Crystal record: LaMnNi4Sn (P63/mmc)

The starting structure is that of LaNi5Sn (P63/mmc), with the Ni on one of its sites replaced by Mn.

VASP relaxed the atoms and the lattice in PBE, with PBE PAW potentials (Mn_pv, Ni_pv, Sn_d, La), a 520 eV cutoff, Gaussian smearing of 0.1 eV and 6×6×1 k-points along the computed cell's own vectors. The spins are collinear and spin–orbit coupling is left out, so no moment has an orbital part. An atom's moment is the part within a sphere round it, so the atoms' moments needn't add up to the cell's. In a test, such moments on V to Ni lay typically 0.2 to 0.4 μB from measured ordered moments. In a test, a search of spin orders like the one below ended with antiparallel spins for three in four known antiferromagnets, and with parallel ones for seven in eight ferromagnets.

Computing times, on virtual CPUs of a shared Intel Xeon server
Method | k-points | Work | Runs | Total CPU time
PBE (VASP) | 6×6×1 | 1 cell of 28 atoms, relaxed | 4 | 6.3 h
A total includes any relaxation, mostly from another method's geometry, and further runs for band edges, spin states, other properties or references, whose cells and meshes can differ.

The PBE formation energy is against the pure elements, each relaxed by the same method, and has no fitted corrections. In a test on known compounds, such values lay typically 0.05 eV per atom from measured enthalpies, and over 0.18 in one case of ten. It doesn't show whether the crystal is stable against other compounds.

The crystal is hexagonal, P63/mmc (No. 194), with a = 4.988 Å, c = 20.144 Å. These and the sites are of the conventional cell, and the computed one has 28 atoms.

Element | Site | Position | Spin moment in PBE (μB)
Mn | 4f | 2/3, 1/3, 0.0500 | 3.20
Ni | 12k | 0.3301, 0.1651, 0.1474 | 0.19
Ni | 2d | 2/3, 1/3, 1/4 | 0.22
Ni | 2b | 0, 0, 1/4 | −0.11
Sn | 4f | 1/3, 2/3, 0.0889 | −0.06
La | 2c | 1/3, 2/3, 1/4 | −0.02
La | 2a | 0, 0, 0 | −0.09

Property | Method and value
Net spin moment of the 28-atom cell | PBE gives 14.74 μB
Formation energy | PBE gives −0.244 eV/atom
Volume | PBE gives 15.50 Å³ per atom

In PBE the state given has parallel spins, and no gap or one of under 0.1 eV. Its spins started with sizes of 4 μB on Mn and 1.5 μB on Ni. The crystal was first relaxed from a start with parallel spins, and two other patterns of signs were then tried at that geometry. The first state is the one given. The nearest other had antiparallel spins that cancel, and lay 12 meV per atom of Mn above it. An order that wasn't tried may lie lower. The relaxation kept the symmetry of the atoms and their starting spins. Any distortions of under 0.02 Å were then averaged out.